Trigonal IrCo6 from first principles

The starting structure is that of Co (Fm-3m), with 1/7 of the Co replaced by Ir in one ordered arrangement.

Structure relaxed by PBEsol in the program VASP. Relaxed separately: the machine-learned potential PET-OMat-S.

Computing times, on virtual CPUs of a shared Intel Xeon server
Method | k-points | One run
PBEsol (VASP) | 9×9×9 | 2.8 min on 2 CPUs
PET-OMat-S | n/a | under 1 s on 1 CPU
One run is the wall time to compute the 7-atom cell from scratch, at fixed geometry with those k-points, plus any analysis of its bands, orbitals and charges, which differs between methods.

The density of states is a broadened average over interpolated bands, and can be 20% or more from the value at the Fermi level itself. Bulk IrCo6 was computed with parallel spins. At its relaxed geometry under PBEsol, one antiparallel start ends about 85 meV per magnetic atom higher, and no other order was tried.

Property | Method and value
Formation energy (eV/atom) | PBEsol gives 0.042, PET-OMat-S gives 0.028
Spin moment per atom (μB) | PBEsol gives 1.35
Volume per atom (Å³) | PBEsol gives 10.95, PET-OMat-S gives 11.48
Bulk modulus (GPa) | PET-OMat-S gives 161
Density of states at E_F (states/eV per atom) | PBEsol gives 1.48
Highest phonon at Γ (cm⁻¹) | PBEsol gives 251, PET-OMat-S gives 234

It has no band gap in PBEsol, and the states at the Fermi level are mainly Co d.

At 0 K, PBEsol finds no imaginary vibration at the zone centre. In PBEsol it is unstable against its elements.

The crystal is trigonal (R-3). Its primitive cell in POSCAR format:
IrCo6
1.0
3.2982 1.9042 2.0338
-3.2982 1.9042 2.0338
0 -3.8085 2.0338
Co Ir
6 1
Direct
0.073 0.6464 0.7932
0.6464 0.7932 0.073
0.2068 0.927 0.3536
0.7932 0.073 0.6464
0.3536 0.2068 0.927
0.927 0.3536 0.2068
0.5 0.5 0.5